Relaxed structures: BaSrZn2Ge2

In BaSrZn2Ge2, one Ba atom in 4 was replaced by Y, La or Eu. All runs used one cell of 24 atoms, in which the atoms and the lattice relaxed.

Y substituting for Ba in BaSrZn2Ge2 (P-6m2), 1 in 4, relaxed in PBE (VASP):
{"group": "P-6m2", "cell": {"a": 8.732, "c": 9.362}, "sites": [["Ba", "3j", 0.5017, 0.0033, 0], ["Ge", "2i", "2/3", "1/3", 0.2608], ["Ge", "6n", 0.1632, 0.3264, 0.2458], ["Sr", "1b", 0, 0, 0.5], ["Sr", "3k", 0.5008, 0.0017, 0.5], ["Y", "1a", 0, 0, 0], ["Zn", "2h", "1/3", "2/3", 0.256], ["Zn", "6n", 0.3311, 0.1655, 0.2558]]}

La substituting for Ba in BaSrZn2Ge2 (P-6m2), 1 in 4, relaxed in PBE (VASP):
{"group": "P-6m2", "cell": {"a": 8.76, "c": 9.415}, "sites": [["Ba", "3j", 0.502, 0.0039, 0], ["Ge", "2i", "2/3", "1/3", 0.2619], ["Ge", "6n", 0.1643, 0.3287, 0.247], ["La", "1a", 0, 0, 0], ["Sr", "1b", 0, 0, 0.5], ["Sr", "3k", 0.5002, 0.0004, 0.5], ["Zn", "2h", "1/3", "2/3", 0.2557], ["Zn", "6n", 0.3325, 0.1663, 0.2594]]}
